Relaxed structures: GdZn

Films of GdZn with (110) faces were cut to different thicknesses. Each has the bulk's composition, and bare surfaces. The in-plane lattice was held at the bulk's, and all atoms relaxed.

The (110) surface of GdZn (Pm-3m), 5.1 Å film, spin-polarized, relaxed in PBE (VASP):
4
Lattice="3.6065 0 0 0 5.1004 0 0 0 15.5503" pbc="T T F"
Gd 0 2.55 6.402
Zn 1.803 0 6.729
Zn 1.803 2.55 8.821
Gd 0 0 9.148

The (110) surface of GdZn (Pm-3m), 7.7 Å film, spin-polarized, relaxed in PBE (VASP):
6
Lattice="3.6065 0 0 0 5.1004 0 0 0 18.1006" pbc="T T F"
Gd 0 2.55 6.546
Zn 1.803 0 6.577
Gd 0 0 9.05
Zn 1.803 2.55 9.05
Zn 1.803 0 11.524
Gd 0 2.55 11.554
